Relaxed structures: CaGa2O4

One point defect at a time was put into CaGa2O4: Ca vacancy; Ga vacancy; H interstitial. The perfect cell has 28 atoms. Its lattice was held, and the atoms relaxed.

CaGa2O4 (Fd-3m), relaxed in PBEsol:
{"group": "Fd-3m", "origin": 2, "cell": {"a": 8.691}, "sites": [["Ca", "8b", 0.125, 0.125, 0.625], ["Ga", "16c", 0, 0, 0], ["O", "32e", 0.0181, 0.0181, 0.2319]]}

CaGa2O4 (Fd-3m), relaxed in r2SCAN+D3(BJ):
{"group": "Fd-3m", "origin": 2, "cell": {"a": 8.663}, "sites": [["Ca", "8b", 0.125, 0.125, 0.625], ["Ga", "16c", 0, 0, 0], ["O", "32e", 0.0185, 0.0185, 0.2315]]}

A neutral Ca vacancy in CaGa2O4 (Fd-3m), 28-atom cell, spin-polarized, relaxed in r2SCAN:
{"group": "P-4m2", "cell": {"a": 6.144, "c": 8.688}, "sites": [["Ca", "1b", 0.5, 0.5, 0], ["Ca", "2g", 0, 0.5, 0.7423], ["Ga", "4j", 0, 0.25, 0.1245], ["Ga", "4k", 0.257, 0.5, 0.3776], ["O", "4j", 0, 0.2125, 0.8916], ["O", "4j", 0, 0.3024, 0.3632], ["O", "4k", 0.2119, 0.5, 0.1432], ["O", "4k", 0.2918, 0.5, 0.6084]]}

A neutral Ca vacancy in CaGa2O4 (Fd-3m), 28-atom cell, spin-polarized, relaxed in PBEsol:
{"group": "P-4m2", "cell": {"a": 6.146, "c": 8.691}, "sites": [["Ca", "1b", 0.5, 0.5, 0], ["Ca", "2g", 0, 0.5, 0.7429], ["Ga", "4j", 0, 0.2495, 0.1253], ["Ga", "4k", 0.2558, 0.5, 0.3775], ["O", "4j", 0, 0.2138, 0.8918], ["O", "4j", 0, 0.2997, 0.3613], ["O", "4k", 0.2132, 0.5, 0.143], ["O", "4k", 0.2906, 0.5, 0.6085]]}

A neutral Ca vacancy in CaGa2O4 (Fd-3m), 28-atom cell, spin-polarized, relaxed in r2SCAN+D3(BJ):
{"group": "P-4m2", "cell": {"a": 6.126, "c": 8.663}, "sites": [["Ca", "1b", 0.5, 0.5, 0], ["Ca", "2g", 0, 0.5, 0.7424], ["Ga", "4j", 0, 0.2498, 0.1248], ["Ga", "4k", 0.2567, 0.5, 0.3778], ["O", "4j", 0, 0.2127, 0.8916], ["O", "4j", 0, 0.3013, 0.3638], ["O", "4k", 0.2119, 0.5, 0.1435], ["O", "4k", 0.2917, 0.5, 0.6085]]}

A neutral Ga vacancy in CaGa2O4 (Fd-3m), 28-atom cell, spin-polarized, relaxed in r2SCAN:
{"group": "P2/m", "cell": {"a": 6.144, "b": 6.144, "c": 8.688, "beta": 90.0}, "sites": [["Ca", "2m", 0.2273, 0, 0.6284], ["Ca", "2n", 0.2383, 0.5, 0.8742], ["Ga", "1d", 0.5, 0, 0], ["Ga", "1f", 0, 0.5, 0.5], ["Ga", "1h", 0.5, 0.5, 0.5], ["Ga", "4o", 0.2724, 0.2515, 0.2562], ["O", "2m", 0.0761, 0, 0.2446], ["O", "2m", 0.4867, 0, 0.238], ["O", "2n", 0.0506, 0.5, 0.2681], ["O", "2n", 0.4816, 0.5, 0.2784], ["O", "4o", 0.2491, 0.2867, 0.4845], ["O", "4o", 0.2931, 0.233, 0.0333]]}

A neutral Ga vacancy in CaGa2O4 (Fd-3m), 28-atom cell, spin-polarized, relaxed in PBEsol:
{"group": "P2/m", "cell": {"a": 6.146, "b": 6.146, "c": 8.691, "beta": 90.0}, "sites": [["Ca", "2m", 0.2304, 0, 0.6259], ["Ca", "2n", 0.2438, 0.5, 0.874], ["Ga", "1d", 0.5, 0, 0], ["Ga", "1f", 0, 0.5, 0.5], ["Ga", "1h", 0.5, 0.5, 0.5], ["Ga", "4o", 0.2667, 0.2511, 0.2553], ["O", "2m", 0.0757, 0, 0.2574], ["O", "2m", 0.4862, 0, 0.2371], ["O", "2n", 0.0467, 0.5, 0.2675], ["O", "2n", 0.4781, 0.5, 0.2777], ["O", "4o", 0.25, 0.2888, 0.486], ["O", "4o", 0.2947, 0.2346, 0.0327]]}

A neutral Ga vacancy in CaGa2O4 (Fd-3m), 28-atom cell, spin-polarized, relaxed in r2SCAN+D3(BJ):
{"group": "P2/m", "cell": {"a": 6.126, "b": 6.126, "c": 8.663, "beta": 90.0}, "sites": [["Ca", "2m", 0.2264, 0, 0.6293], ["Ca", "2n", 0.2375, 0.5, 0.8745], ["Ga", "1d", 0.5, 0, 0], ["Ga", "1f", 0, 0.5, 0.5], ["Ga", "1h", 0.5, 0.5, 0.5], ["Ga", "4o", 0.2725, 0.2514, 0.2561], ["O", "2m", 0.0749, 0, 0.2414], ["O", "2m", 0.4863, 0, 0.2383], ["O", "2n", 0.0507, 0.5, 0.2682], ["O", "2n", 0.4821, 0.5, 0.278], ["O", "4o", 0.249, 0.286, 0.4846], ["O", "4o", 0.2919, 0.2324, 0.033]]}

A neutral H interstitial in CaGa2O4 (Fd-3m), 28-atom cell, relaxed in r2SCAN (doubtful: the cells may differ in a second way, such as a distortion that only some of them made, so their differences needn't come from the stated change):
29
Lattice="4.3441 0 4.3441 4.3441 0 -4.3441 0 8.6883 0" pbc="T T T"
O 3.571 0.75 -3.412
Ga 5.457 1.062 -3.046
O 4.832 2.88 -2.549
Ca 2.484 2.179 -1.975
Ca 6.067 6.966 -1.75
O 3.664 7.34 -1.534
Ga 3.302 5.435 -1.393
O 1.356 5.82 -1.318
O 5.851 0.663 -1.241
Ga 7.688 0.98 -0.943
Ga 5.625 3.311 -0.926
O 5.158 5.153 -0.828
O 2.717 3.9 -0.519
Ca 0.336 4.231 -0.08
Ca 4.136 0.005 0.278
O 2.726 1.659 0.549
O 1.644 7.953 0.591
H 2.902 5.661 0.826
O 5.301 3.38 1.025
O 5.701 7.324 0.967
Ga 7.583 7.485 0.982
Ga 5.467 5.421 1.118
O 7.503 5.389 1.066
Ga 3.387 3.299 1.154
O 3.402 5.34 1.594
O 5.021 0.784 2.555
O 3.137 2.945 3.092
Ga 5.442 7.676 3.148
O 3.592 7.572 3.498

A neutral H interstitial in CaGa2O4 (Fd-3m), 28-atom cell, relaxed in PBEsol (doubtful: the cells may differ in a second way, such as a distortion that only some of them made, so their differences needn't come from the stated change):
29
Lattice="4.3456 0 4.3456 4.3456 0 -4.3456 0 8.6911 0" pbc="T T T"
O 3.588 0.752 -3.5
Ga 5.438 1.038 -3.016
O 4.858 2.888 -2.604
Ca 2.499 2.236 -2.211
Ca 6.033 6.975 -1.698
O 3.595 7.346 -1.557
Ga 3.273 5.379 -1.409
O 1.358 5.808 -1.322
O 5.766 0.748 -1.148
O 7.473 3.022 -1.145
Ga 5.592 3.263 -0.934
O 5.12 5.127 -0.869
O 2.693 3.737 -0.545
Ca 0.355 4.233 -0.079
Ca 4.109 8.645 0.253
O 1.642 7.926 0.649
H 2.886 5.76 0.794
O 5.706 7.318 0.886
Ga 7.597 7.51 0.922
O 5.255 3.395 1.005
O 7.488 5.365 1.041
O 2.903 1.542 1.067
Ga 5.455 5.428 1.089
Ga 3.343 3.345 1.2
O 3.367 5.348 1.556
O 5.209 0.83 2.691
Ga 3.367 1.017 3.246
Ga 5.513 7.695 3.173
O 3.611 7.617 3.393

A neutral H interstitial in CaGa2O4 (Fd-3m), 28-atom cell, relaxed in r2SCAN+D3(BJ) (doubtful: the cells may differ in a second way, such as a distortion that only some of them made, so their differences needn't come from the stated change):
29
Lattice="4.3317 0 4.3317 4.3317 0 -4.3317 0 8.6633 0" pbc="T T T"
O 3.558 0.745 -3.403
Ga 5.437 1.058 -3.037
O 4.817 2.875 -2.548
Ca 2.484 2.172 -1.97
Ca 6.043 6.945 -1.735
O 3.641 7.325 -1.522
Ga 3.295 5.418 -1.389
O 1.352 5.802 -1.317
O 5.827 0.672 -1.229
Ga 7.667 0.975 -0.944
Ga 5.602 3.286 -0.917
O 5.145 5.131 -0.827
O 2.71 3.887 -0.518
Ca 0.339 4.214 -0.087
Ca 4.122 0.003 0.286
O 2.718 1.652 0.55
O 1.631 7.923 0.596
H 2.88 5.656 0.826
O 5.287 3.374 1.037
O 5.691 7.302 0.951
Ga 7.573 7.458 0.971
Ga 5.45 5.404 1.114
O 7.492 5.375 1.058
Ga 3.372 3.292 1.156
O 3.386 5.331 1.589
O 5.016 0.788 2.545
O 3.127 2.936 3.086
Ga 5.442 7.658 3.133
O 3.586 7.555 3.471
